Relaxed structures: GeSe

Biaxial strain was applied to a sheet of GeSe in its plane. Positive strain is tensile. Only the atoms relaxed in the strained cells.

A sheet of GeSe, -0.8% biaxial strain in its plane, relaxed in PBEsol (VASP):
4
Lattice="3.9131 0 0 0 4.0312 0 0 0 15.7788" pbc="T T F"
Se 0.978 1.889 6.559
Ge 2.935 3.689 6.724
Ge 0.978 1.674 9.055
Se 2.935 3.904 9.22

A sheet of GeSe, +0.8% biaxial strain in its plane, relaxed in PBEsol (VASP):
4
Lattice="3.9762 0 0 0 4.0962 0 0 0 15.7788" pbc="T T F"
Se 0.994 1.945 6.577
Ge 2.982 3.724 6.716
Ge 0.994 1.675 9.063
Se 2.982 3.993 9.202

A sheet of GeSe, +1.6% biaxial strain in its plane, relaxed in PBEsol (VASP):
4
Lattice="4.0078 0 0 0 4.1287 0 0 0 15.7788" pbc="T T F"
Se 1.002 1.972 6.586
Ge 3.006 3.741 6.711
Ge 1.002 1.677 9.068
Se 3.006 4.036 9.193
